Relaxed structures: Hf2SSe2Te

In Hf2SSe2Te, one S atom in 4 was replaced by As or I. All runs used one cell of 24 atoms, in which the atoms and the lattice relaxed.

Hf2SSe2Te (P3m1), relaxed in r2SCAN+D3(BJ) (VASP):
{"group": "P3m1", "cell": {"a": 3.759, "c": 12.577}, "sites": [["Hf", "1b", "1/3", "2/3", 0.0137], ["Hf", "1b", "1/3", "2/3", 0.4826], ["S", "1a", 0, 0, 0.1207], ["Se", "1c", "2/3", "1/3", 0.3631], ["Se", "1c", "2/3", "1/3", 0.8887], ["Te", "1a", 0, 0, 0.6312]]}

As substituting for S in Hf2SSe2Te (P3m1), 1 in 4, relaxed in r2SCAN+D3(BJ) (VASP):
{"group": "P3m1", "cell": {"a": 7.514, "c": 12.45}, "sites": [["As", "1a", 0, 0, 0.134], ["Hf", "1c", "2/3", "1/3", 0.0123], ["Hf", "1c", "2/3", "1/3", 0.4821], ["Hf", "3d", 0.1655, 0.331, 0.0126], ["Hf", "3d", 0.1667, 0.3334, 0.4828], ["S", "3d", 0.5009, 0.0019, 0.1197], ["Se", "1b", "1/3", "2/3", 0.3625], ["Se", "1b", "1/3", "2/3", 0.8853], ["Se", "3d", 0.3323, 0.1662, 0.3623], ["Se", "3d", 0.3342, 0.1671, 0.8847], ["Te", "1a", 0, 0, 0.6344], ["Te", "3d", 0.5002, 0.0005, 0.6343]]}

As substituting for S in Hf2SSe2Te (P3m1), 1 in 4, relaxed in PBE+D3(BJ) (VASP):
{"group": "P3m1", "cell": {"a": 7.433, "c": 12.22}, "sites": [["As", "1a", 0, 0, 0.1392], ["Hf", "1c", "2/3", "1/3", 0.0123], ["Hf", "1c", "2/3", "1/3", 0.4822], ["Hf", "3d", 0.1656, 0.3313, 0.0121], ["Hf", "3d", 0.1667, 0.3335, 0.4837], ["S", "3d", 0.5008, 0.0017, 0.1236], ["Se", "1b", "1/3", "2/3", 0.3579], ["Se", "1b", "1/3", "2/3", 0.8796], ["Se", "3d", 0.3313, 0.1657, 0.3573], ["Se", "3d", 0.3343, 0.1671, 0.879], ["Te", "1a", 0, 0, 0.6406], ["Te", "3d", 0.5004, 0.0009, 0.6404]]}

I substituting for S in Hf2SSe2Te (P3m1), 1 in 4, relaxed in r2SCAN+D3(BJ) (VASP):
{"group": "P3m1", "cell": {"a": 7.543, "c": 12.884}, "sites": [["Hf", "1c", "2/3", "1/3", 0.0059], ["Hf", "1c", "2/3", "1/3", 0.4898], ["Hf", "3d", 0.1669, 0.3338, 0.4882], ["Hf", "3d", 0.1756, 0.3513, 0.0018], ["I", "1a", 0, 0, 0.1477], ["S", "3d", 0.0021, 0.501, 0.1107], ["Se", "1b", "1/3", "2/3", 0.3708], ["Se", "1b", "1/3", "2/3", 0.8748], ["Se", "3d", 0.3296, 0.1648, 0.8869], ["Se", "3d", 0.3355, 0.1678, 0.3722], ["Te", "1a", 0, 0, 0.6323], ["Te", "3d", 0.0004, 0.5002, 0.6332]]}

I substituting for S in Hf2SSe2Te (P3m1), 1 in 4, relaxed in PBE+D3(BJ) (VASP):
{"group": "P3m1", "cell": {"a": 7.449, "c": 12.639}, "sites": [["Hf", "1c", "2/3", "1/3", 0.0066], ["Hf", "1c", "2/3", "1/3", 0.4906], ["Hf", "3d", 0.1669, 0.3339, 0.4884], ["Hf", "3d", 0.1749, 0.3497, 0.0013], ["I", "1a", 0, 0, 0.1509], ["S", "3d", 0.002, 0.501, 0.1153], ["Se", "1b", "1/3", "2/3", 0.3654], ["Se", "1b", "1/3", "2/3", 0.8697], ["Se", "3d", 0.3305, 0.1652, 0.8806], ["Se", "3d", 0.3363, 0.1682, 0.3674], ["Te", "1a", 0, 0, 0.6387], ["Te", "3d", 0.0006, 0.5003, 0.6397]]}
